Relaxed structures: CdHgS2

In CdHgS2, one S atom in 16 (next to 4 Cd) was replaced by Cl, I or Bi. All runs used one cell of 32 atoms, in which the atoms and the lattice relaxed.

CdHgS2 (P3m1), relaxed in r2SCAN:
{"group": "P3m1", "cell": {"a": 4.18, "c": 13.598}, "sites": [["Cd", "1a", 0, 0, 0.2516], ["Cd", "1c", "2/3", "1/3", 0.4994], ["Hg", "1a", 0, 0, 0.7483], ["Hg", "1c", "2/3", "1/3", 0.0006], ["S", "1a", 0, 0, 0.0638], ["S", "1a", 0, 0, 0.5591], ["S", "1c", "2/3", "1/3", 0.3116], ["S", "1c", "2/3", "1/3", 0.8116]]}

CdHgS2 (P3m1), relaxed in r2SCAN+D3(BJ)-ATM:
{"group": "P3m1", "cell": {"a": 4.163, "c": 13.549}, "sites": [["Cd", "1a", 0, 0, 0.2516], ["Cd", "1b", "1/3", "2/3", 0.4994], ["Hg", "1a", 0, 0, 0.7483], ["Hg", "1b", "1/3", "2/3", 0.0005], ["S", "1a", 0, 0, 0.0638], ["S", "1a", 0, 0, 0.5591], ["S", "1b", "1/3", "2/3", 0.3117], ["S", "1b", "1/3", "2/3", 0.8116]]}

Cl substituting for S (next to 4 Cd) in CdHgS2 (P3m1), 1 in 16, relaxed in r2SCAN:
{"group": "P3m1", "cell": {"a": 8.415, "c": 13.689}, "sites": [["Cd", "1a", 0, 0, 0.4806], ["Cd", "1c", "2/3", "1/3", 0.7545], ["Cd", "3d", 0.1795, 0.359, 0.7541], ["Cd", "3d", 0.5015, 0.003, 0.4981], ["Cl", "1a", 0, 0, 0.6875], ["Hg", "1a", 0, 0, 0.0028], ["Hg", "1c", "2/3", "1/3", 0.2485], ["Hg", "3d", 0.0001, 0.5, 0.0017], ["Hg", "3d", 0.1674, 0.3348, 0.2492], ["S", "1a", 0, 0, 0.1906], ["S", "1c", "2/3", "1/3", 0.44], ["S", "1c", "2/3", "1/3", 0.9384], ["S", "3d", 0.0001, 0.5001, 0.1896], ["S", "3d", 0.1662, 0.3324, 0.9364], ["S", "3d", 0.168, 0.3359, 0.4423], ["S", "3d", 0.5021, 0.0041, 0.6864]]}

Cl substituting for S (next to 4 Cd) in CdHgS2 (P3m1), 1 in 16, relaxed in PBEsol:
{"group": "P3m1", "cell": {"a": 8.332, "c": 13.573}, "sites": [["Cd", "1a", 0, 0, 0.4821], ["Cd", "1c", "2/3", "1/3", 0.7549], ["Cd", "3d", 0.1795, 0.359, 0.7542], ["Cd", "3d", 0.5015, 0.003, 0.4983], ["Cl", "1a", 0, 0, 0.6876], ["Hg", "1a", 0, 0, 0.002], ["Hg", "1c", "2/3", "1/3", 0.2485], ["Hg", "3d", 0.0001, 0.5001, 0.0018], ["Hg", "3d", 0.1671, 0.3342, 0.2496], ["S", "1a", 0, 0, 0.1897], ["S", "1c", "2/3", "1/3", 0.4392], ["S", "1c", "2/3", "1/3", 0.9389], ["S", "3d", 0.0003, 0.5002, 0.1894], ["S", "3d", 0.1663, 0.3327, 0.9368], ["S", "3d", 0.168, 0.336, 0.4415], ["S", "3d", 0.5023, 0.0045, 0.6862]]}

Cl substituting for S (next to 4 Cd) in CdHgS2 (P3m1), 1 in 16, relaxed in r2SCAN+D3(BJ)-ATM:
{"group": "P3m1", "cell": {"a": 8.379, "c": 13.633}, "sites": [["Cd", "1a", 0, 0, 0.4812], ["Cd", "1c", "2/3", "1/3", 0.755], ["Cd", "3d", 0.1792, 0.3584, 0.7537], ["Cd", "3d", 0.5017, 0.0034, 0.498], ["Cl", "1a", 0, 0, 0.6872], ["Hg", "1a", 0, 0, 0.0034], ["Hg", "1c", "2/3", "1/3", 0.2479], ["Hg", "3d", 0.0007, 0.5003, 0.0016], ["Hg", "3d", 0.1674, 0.3349, 0.2497], ["S", "1a", 0, 0, 0.191], ["S", "1c", "2/3", "1/3", 0.4393], ["S", "1c", "2/3", "1/3", 0.9389], ["S", "3d", 0.0005, 0.5002, 0.1895], ["S", "3d", 0.166, 0.332, 0.9361], ["S", "3d", 0.168, 0.336, 0.4425], ["S", "3d", 0.5023, 0.0046, 0.6863]]}

I substituting for S (next to 4 Cd) in CdHgS2 (P3m1), 1 in 16, relaxed in r2SCAN:
{"group": "P3m1", "cell": {"a": 8.452, "c": 13.785}, "sites": [["Cd", "1a", 0, 0, 0.4598], ["Cd", "1c", "2/3", "1/3", 0.7521], ["Cd", "3d", 0.0011, 0.5005, 0.4986], ["Cd", "3d", 0.1871, 0.3742, 0.7614], ["Hg", "1a", 0, 0, 0.0022], ["Hg", "1c", "2/3", "1/3", 0.2575], ["Hg", "3d", 0.1692, 0.3385, 0.2441], ["Hg", "3d", 0.5026, 0.0053, 0.0038], ["I", "1a", 0, 0, 0.6822], ["S", "1a", 0, 0, 0.1911], ["S", "1c", "2/3", "1/3", 0.4458], ["S", "1c", "2/3", "1/3", 0.9358], ["S", "3d", 0.1679, 0.3358, 0.9414], ["S", "3d", 0.1701, 0.3401, 0.4369], ["S", "3d", 0.5011, 0.0021, 0.6869], ["S", "3d", 0.5024, 0.0048, 0.1901]]}

I substituting for S (next to 4 Cd) in CdHgS2 (P3m1), 1 in 16, relaxed in PBEsol:
{"group": "P3m1", "cell": {"a": 8.367, "c": 13.666}, "sites": [["Cd", "1a", 0, 0, 0.4634], ["Cd", "1c", "2/3", "1/3", 0.7532], ["Cd", "3d", 0.0002, 0.5001, 0.4986], ["Cd", "3d", 0.1873, 0.3746, 0.761], ["Hg", "1a", 0, 0, 0.0007], ["Hg", "1c", "2/3", "1/3", 0.2555], ["Hg", "3d", 0.1683, 0.3367, 0.2452], ["Hg", "3d", 0.5022, 0.0045, 0.0039], ["I", "1a", 0, 0, 0.6832], ["S", "1a", 0, 0, 0.1894], ["S", "1c", "2/3", "1/3", 0.4439], ["S", "1c", "2/3", "1/3", 0.9369], ["S", "3d", 0.1681, 0.3361, 0.9414], ["S", "3d", 0.17, 0.34, 0.4367], ["S", "3d", 0.5016, 0.0032, 0.6865], ["S", "3d", 0.5019, 0.0037, 0.19]]}

I substituting for S (next to 4 Cd) in CdHgS2 (P3m1), 1 in 16, relaxed in r2SCAN+D3(BJ)-ATM:
{"group": "P3m1", "cell": {"a": 8.416, "c": 13.73}, "sites": [["Cd", "1a", 0, 0, 0.4595], ["Cd", "1c", "2/3", "1/3", 0.7519], ["Cd", "3d", 0.0011, 0.5006, 0.4987], ["Cd", "3d", 0.1869, 0.3738, 0.7613], ["Hg", "1a", 0, 0, 0.0028], ["Hg", "1c", "2/3", "1/3", 0.258], ["Hg", "3d", 0.1694, 0.3388, 0.2442], ["Hg", "3d", 0.5026, 0.0053, 0.0037], ["I", "1a", 0, 0, 0.6817], ["S", "1a", 0, 0, 0.1915], ["S", "1c", "2/3", "1/3", 0.4459], ["S", "1c", "2/3", "1/3", 0.9356], ["S", "3d", 0.1678, 0.3355, 0.9415], ["S", "3d", 0.1702, 0.3404, 0.4369], ["S", "3d", 0.5012, 0.0023, 0.6867], ["S", "3d", 0.5025, 0.0051, 0.19]]}

Bi substituting for S (next to 4 Cd) in CdHgS2 (P3m1), 1 in 16, spin-polarized, relaxed in r2SCAN:
{"group": "P3m1", "cell": {"a": 8.383, "c": 13.864}, "sites": [["Bi", "1a", 0, 0, 0.6771], ["Cd", "1a", 0, 0, 0.4745], ["Cd", "1c", "2/3", "1/3", 0.7451], ["Cd", "3d", 0.0064, 0.5032, 0.5005], ["Cd", "3d", 0.1769, 0.3539, 0.762], ["Hg", "1a", 0, 0, 0.9971], ["Hg", "1c", "2/3", "1/3", 0.2648], ["Hg", "3d", 0.1683, 0.3367, 0.2449], ["Hg", "3d", 0.5051, 0.0101, 0.0052], ["S", "1a", 0, 0, 0.1856], ["S", "1c", "2/3", "1/3", 0.4481], ["S", "1c", "2/3", "1/3", 0.9312], ["S", "3d", 0.0022, 0.5011, 0.6873], ["S", "3d", 0.1698, 0.3395, 0.9442], ["S", "3d", 0.1707, 0.3414, 0.4313], ["S", "3d", 0.504, 0.008, 0.189]]}

Bi substituting for S (next to 4 Cd) in CdHgS2 (P3m1), 1 in 16, spin-polarized, relaxed in PBEsol:
{"group": "P3m1", "cell": {"a": 8.306, "c": 13.741}, "sites": [["Bi", "1a", 0, 0, 0.678], ["Cd", "1a", 0, 0, 0.4755], ["Cd", "1c", "2/3", "1/3", 0.7462], ["Cd", "3d", 0.0056, 0.5028, 0.5003], ["Cd", "3d", 0.1778, 0.3555, 0.762], ["Hg", "1a", 0, 0, 0.9965], ["Hg", "1c", "2/3", "1/3", 0.2631], ["Hg", "3d", 0.1679, 0.3359, 0.2454], ["Hg", "3d", 0.5047, 0.0094, 0.0051], ["S", "1a", 0, 0, 0.1849], ["S", "1c", "2/3", "1/3", 0.447], ["S", "1c", "2/3", "1/3", 0.932], ["S", "3d", 0.0014, 0.5007, 0.687], ["S", "3d", 0.1698, 0.3396, 0.9441], ["S", "3d", 0.1706, 0.3411, 0.4315], ["S", "3d", 0.5036, 0.0073, 0.189]]}

Bi substituting for S (next to 4 Cd) in CdHgS2 (P3m1), 1 in 16, spin-polarized, relaxed in r2SCAN+D3(BJ)-ATM:
{"group": "P3m1", "cell": {"a": 8.344, "c": 13.817}, "sites": [["Bi", "1a", 0, 0, 0.6767], ["Cd", "1a", 0, 0, 0.4741], ["Cd", "1c", "2/3", "1/3", 0.7443], ["Cd", "3d", 0.007, 0.5035, 0.5007], ["Cd", "3d", 0.1767, 0.3535, 0.7623], ["Hg", "1a", 0, 0, 0.9967], ["Hg", "1c", "2/3", "1/3", 0.2662], ["Hg", "3d", 0.1683, 0.3367, 0.2445], ["Hg", "3d", 0.5055, 0.0111, 0.0054], ["S", "1a", 0, 0, 0.1852], ["S", "1c", "2/3", "1/3", 0.449], ["S", "1c", "2/3", "1/3", 0.9303], ["S", "3d", 0.0026, 0.5013, 0.6872], ["S", "3d", 0.1699, 0.3399, 0.9444], ["S", "3d", 0.1708, 0.3416, 0.4309], ["S", "3d", 0.5044, 0.0088, 0.189]]}
